Crystal record: SrCuAgPbSSe3 (P1)

This crystal was built from SrAg2GeSSe3 (P1) by replacing 50% of the Ag by Cu in an ordered pattern, then replacing Ge by Pb.

r2SCAN: meta-GGA DFT (our DFT code), gave the structure
HSE06: hybrid DFT (VASP), at the r2SCAN geometry
PBEsol: plane-wave DFT (our DFT code), relaxed for itself

Computing times, on virtual CPUs of a shared AMD EPYC server
Method | k-points | One run
r2SCAN (our DFT code) | 6×5×5 | 3.4 min on 1 CPU
PBEsol (our DFT code) | 6×5×5 | 2.2 min on 1 CPU
r2SCAN+D3(BJ) (VASP) | 6×5×5 | not given
M08-SO (VASP) | 3×3×3 | not given
HSE06 (VASP) | 3×3×3 | not given
One run is the wall time to compute the 8-atom cell from scratch, at fixed geometry with those k-points, plus any analysis of its bands, orbitals and charges, which differs between methods.

Spin-orbit coupling is left out of the properties listed below, though the crystal holds Pb. The formation energy's elemental references include the S8 molecule.

{"space_group": "P1 (No. 1)", "abc_angstrom": [6.44, 6.456, 6.497], "angles": [111.76, 115.16, 101.25], "sites": [["S", "1a", 0.2425, 0.1794, 0.4419], ["Pb", "1a", 0.292, 0.8124, 0.4908], ["Se", "1a", 0.7249, 0.793, 0.5481], ["Se", "1a", 0.9026, 0.3962, 0.0644], ["Se", "1a", 0.3172, 0.8336, 0.921], ["Sr", "1a", 0.8072, 0.2913, 0.4864], ["Cu", "1a", 0.0013, 0.0133, 0.0078], ["Ag", "1a", 0.6209, 0.6191, 0.9338]]}

Property | Method and value
Band gap (eV) | r2SCAN gives 0.19, HSE06 gives 0.63, PBEsol gives 0.00
Formation energy (eV/atom) | r2SCAN gives −0.729, PBEsol gives −0.583
Volume per atom (Å³) | r2SCAN gives 25.77, PBEsol gives 24.56
Bulk modulus (GPa) | PBEsol gives 37
Shear modulus (GPa) | PBEsol gives 13
Debye temperature from elasticity (K) | PBEsol gives 168

M08-SO typically makes a semiconductor's gap 1.7 eV too wide. The hybrid M08-SO in the program VASP disagrees on the band gap, giving 2.74 eV.

At 0 K, r2SCAN finds no imaginary vibration at the zone centre.